Magnetic moments of Cu3CoF6 (P21/c)

The starting structure is that of Ag3InF6 (P21/c), with In replaced by Co, and Ag replaced by Cu.

Method
VASP relaxed the atoms and the lattice in PBE+U, with PBE PAW potentials (F, Co, Cu), a 520 eV cutoff, Gaussian smearing of 0.05 eV, U = 3.32 eV on Co d and 5×5×3 k-points along the computed cell's own vectors. r2SCAN was run once at that geometry, with no U, from the same starting spins. The spins are collinear and spin–orbit coupling is left out, so no moment has an orbital part. An atom's moment is the part within a sphere round it, so the atoms' moments needn't add up to the cell's. In a test, such moments on V to Ni lay typically 0.2 to 0.4 μB from measured ordered moments. In a test, a search of spin orders like the one below ended with antiparallel spins for three in four known antiferromagnets, and with parallel ones for seven in eight ferromagnets.

Computing times, on virtual CPUs of a shared server
Method | k-points | Work | Runs | Total CPU time
PBE+U (VASP) | 5×5×3 | 1 cell of 20 atoms, relaxed | 16 | 72 h
r2SCAN (VASP) | 5×5×3 | 1 cell of 20 atoms, fixed geometry | 1 | 11 h
A total includes any relaxation, mostly from another method's geometry, and further runs for band edges, spin states, other properties or references, whose cells and meshes can differ.

The atoms moved far, or the cell changed much in shape, as it relaxed. So its bonds may not be those of the starting structure. In a metal, r2SCAN tends to overstate moments. The PBE+U formation energy is against the pure elements, each relaxed by the same method but with no U on Co. It includes the fitted corrections of Wang et al. (2021) that the Materials Project uses: −0.462 eV for each F and −1.638 eV for each Co. In a test on known compounds, such values lay typically 0.05 eV per atom from measured enthalpies, and over 0.18 in one case of ten. It doesn't show whether the crystal is stable against other compounds.

Structure
The crystal is monoclinic (P21/c). Its 20-atom cell in fractional coordinates:
a, b, c = 5.364, 5.089, 11.032 Å; α, β, γ = 90°, 122.7°, 90°
F 0.3025 0.2318 0.6368
F 0.6975 0.7682 0.3632
F 0.6975 0.7318 0.8632
F 0.3025 0.2682 0.1368
F 0.0034 0.6593 0.6763
F 0.9966 0.3407 0.3237
F 0.9966 0.1593 0.8237
F 0.0034 0.8407 0.1763
F 0.3849 0.6981 0.5574
F 0.6151 0.3019 0.4426
F 0.6151 0.1981 0.9426
F 0.3849 0.8019 0.0574
Co 0 0.5 0.5
Co 0 0 0
Cu 0.5 0.5 0
Cu 0.5 0 0.5
Cu 0.2966 0.9432 0.7893
Cu 0.7034 0.0568 0.2107
Cu 0.7034 0.4432 0.7107
Cu 0.2966 0.5568 0.2893

Spin moments in μB, in the same order of atoms:
PBE+U: 0.01 0.01 0.01 0.01 −0.01 −0.01 −0.01 −0.01 0.00 0.00 0.00 0.00 2.78 2.78 −0.10 −0.10 −0.37 −0.37 −0.37 −0.37
r2SCAN: −0.03 −0.03 −0.03 −0.03 −0.02 −0.02 −0.02 −0.02 0.00 0.00 0.00 0.00 0.97 0.97 −0.08 −0.08 −0.40 −0.40 −0.40 −0.40

Results
Net spin moment of the 20-atom cell: PBE+U gives 4.00 μB, r2SCAN gives 0.00 μB
Formation energy: PBE+U gives −1.719 eV/atom
Volume: PBE+U gives 12.67 Å³ per atom

In PBE+U the state given has antiparallel spins that don't cancel, and no gap or one of under 0.1 eV. Its spins started with sizes of 0.6 μB on Co and 1 μB on some of the Cu. The crystal was first relaxed from a start with parallel spins, and two other patterns of signs were then tried at that geometry. The lower lay 215 meV per atom of Co or Cu below the first state, so it was relaxed in its turn and is the one given. The first had parallel spins, with a net moment of 4.00 μB for this cell. An order that wasn't tried may lie lower. The relaxation kept the symmetry of the atoms and their starting spins. Any distortions of under 0.02 Å were then averaged out. r2SCAN reached another spin state than PBE+U did.